Relaxed structures: Ga2NP

Biaxial strain was applied to Ga2NP in the (0001) plane. Positive strain is tensile. Indices refer to the conventional cell of the ordered crystal (P3m1). The atoms and the rest of the lattice relaxed, so that the only stress is the imposed one.

Ga2NP (P3m1), -0.5% biaxial strain in the (0001) plane, relaxed in PBEsol (VASP):
{"group": "P3m1", "cell": {"a": 3.485, "c": 5.854}, "sites": [["Ga", "1b", "1/3", "2/3", 0.0402], ["Ga", "1c", "2/3", "1/3", 0.4669], ["N", "1b", "1/3", "2/3", 0.3739], ["P", "1c", "2/3", "1/3", 0.869]]}

Ga2NP (P3m1), -1% biaxial strain in the (0001) plane, relaxed in PBEsol (VASP):
{"group": "P3m1", "cell": {"a": 3.468, "c": 5.868}, "sites": [["Ga", "1b", "1/3", "2/3", 0.0408], ["Ga", "1c", "2/3", "1/3", 0.4672], ["N", "1b", "1/3", "2/3", 0.3737], ["P", "1c", "2/3", "1/3", 0.8683]]}

Ga2NP (P3m1), -1.5% biaxial strain in the (0001) plane, relaxed in PBEsol (VASP):
{"group": "P3m1", "cell": {"a": 3.45, "c": 5.882}, "sites": [["Ga", "1b", "1/3", "2/3", 0.0415], ["Ga", "1c", "2/3", "1/3", 0.4675], ["N", "1b", "1/3", "2/3", 0.3735], ["P", "1c", "2/3", "1/3", 0.8675]]}

Ga2NP (P3m1), -1.5% biaxial strain in the (0001) plane, other dimensions held, relaxed in PBEsol (VASP):
{"group": "P3m1", "cell": {"a": 3.45, "c": 5.841}, "sites": [["Ga", "1b", "1/3", "2/3", 0.0411], ["Ga", "1c", "2/3", "1/3", 0.4671], ["N", "1b", "1/3", "2/3", 0.3742], ["P", "1c", "2/3", "1/3", 0.8676]]}
